Monoclinic NbV3O8 from first principles

The starting structure is that of VO2 (P4_2/mnm), with 1/4 of the V replaced by Nb in one ordered arrangement.

How was it computed?
The geometry is from PBEsol (Quantum ESPRESSO, 40 Ry cutoff) under symmetry constraints. Values from the machine-learned potential MACE-MPA-0 follow a separate relaxation.

Computing times, on virtual CPUs of a shared server
Method | k-points | One run
PBEsol (Quantum ESPRESSO) | 7×12×4 | 2.1 min on 16 CPUs
MACE-MPA-0 | n/a | under 1 s on 1 CPU
One run is the wall time to compute the 12-atom cell from scratch, at fixed geometry with those k-points, plus any analysis of its bands, orbitals and charges, which differs between methods.

The density of states is a broadened average over interpolated bands, and can be 20% or more from the value at the Fermi level itself. PBEsol often misses the gap of magnetic compounds like this one. The spins were started parallel, and another order may lie lower. The k-mesh alone can make changes of about 3% in the density of states, so its trend here is hardly resolved.

Where are the atoms?
The crystal is monoclinic (P2/m). Its primitive cell in POSCAR format:
NbV3O8
1.0
4.6055 0 -0.0006
0 -2.9087 0
0.099 0 -9.1969
O V Nb
8 3 1
Direct
0.3012 0 0.9014
0.6988 0 0.0986
0.8016 0.5 0.8522
0.1984 0.5 0.1478
0.2971 0 0.3975
0.7029 0 0.6025
0.8064 0.5 0.3454
0.1936 0.5 0.6546
0.0124 0 0.7666
0.5 0.5 0
0.9876 0 0.2334
0.5 0.5 0.5

What does the calculation predict?
Property | PBEsol | MACE-MPA-0
Formation energy (eV/atom) | −2.518 | n/a
Spin moment per atom (μB) | 0.33 | n/a
Volume per atom (Å³) | 10.27 | 11.02
Bulk modulus (GPa) | n/a | 163
Density of states within 0.4 eV of E_F (states/eV per atom) | 0.50 | n/a

It has no band gap in PBEsol, and the states at the Fermi level are mainly V d.

What is known of its stability?
At 0 K, MACE-MPA-0 finds it unstable, with imaginary vibration at the zone centre (down to 98i cm⁻¹).